Relaxed structures: TaWMo2S8

A uniaxial stress strained TaWMo2S8 along [100]. Positive strain is tensile. Indices refer to the conventional cell of the ordered crystal (Pmm2). On the hexagonal axes of the simpler crystal in which Ta and W aren't told apart, [100] is of the type <11-20>. The atoms and the rest of the lattice relaxed, so that the only stress is the imposed one.

TaWMo2S8 (Pmm2), +1.2% uniaxial strain along [100], relaxed in PBE+D3(BJ) (VASP):
{"group": "Pmm2", "cell": {"a": 3.229, "b": 11.958, "c": 5.518}, "sites": [["Mo", "1b", 0, 0.5, 0.8336], ["Mo", "1d", 0.5, 0.5, 0.3336], ["S", "2g", 0, 0.1303, 0.828], ["S", "2g", 0, 0.371, 0.1678], ["S", "2h", 0.5, 0.1325, 0.3359], ["S", "2h", 0.5, 0.3709, 0.6677], ["Ta", "1a", 0, 0, 0.1696], ["W", "1c", 0.5, 0, 0.6643]]}

TaWMo2S8 (Pmm2), +2.4% uniaxial strain along [100], relaxed in PBE+D3(BJ) (VASP):
{"group": "Pmm2", "cell": {"a": 3.267, "b": 11.944, "c": 5.502}, "sites": [["Mo", "1b", 0, 0.5, 0.8347], ["Mo", "1d", 0.5, 0.5, 0.3348], ["S", "2g", 0, 0.13, 0.8259], ["S", "2g", 0, 0.3712, 0.1698], ["S", "2h", 0.5, 0.1321, 0.3339], ["S", "2h", 0.5, 0.3712, 0.6698], ["Ta", "1a", 0, 0, 0.1686], ["W", "1c", 0.5, 0, 0.6633]]}

TaWMo2S8 (Pmm2), +3.6% uniaxial strain along [100], relaxed in PBE+D3(BJ) (VASP):
{"group": "Pmm2", "cell": {"a": 3.306, "b": 11.929, "c": 5.484}, "sites": [["Mo", "1b", 0, 0.5, 0.8357], ["Mo", "1d", 0.5, 0.5, 0.3357], ["S", "2g", 0, 0.1298, 0.8239], ["S", "2g", 0, 0.3714, 0.1718], ["S", "2h", 0.5, 0.1318, 0.3319], ["S", "2h", 0.5, 0.3714, 0.6717], ["Ta", "1a", 0, 0, 0.1678], ["W", "1c", 0.5, 0, 0.6623]]}

TaWMo2S8 (Pmm2), +3.6% uniaxial strain along [100], other dimensions held, relaxed in PBE+D3(BJ) (VASP):
{"group": "Pmm2", "cell": {"a": 3.306, "b": 11.973, "c": 5.534}, "sites": [["Mo", "1b", 0, 0.5, 0.8351], ["Mo", "1d", 0.5, 0.5, 0.3351], ["S", "2g", 0, 0.1289, 0.825], ["S", "2g", 0, 0.3722, 0.1705], ["S", "2h", 0.5, 0.131, 0.3333], ["S", "2h", 0.5, 0.3721, 0.6704], ["Ta", "1a", 0, 0, 0.1683], ["W", "1c", 0.5, 0, 0.6629]]}
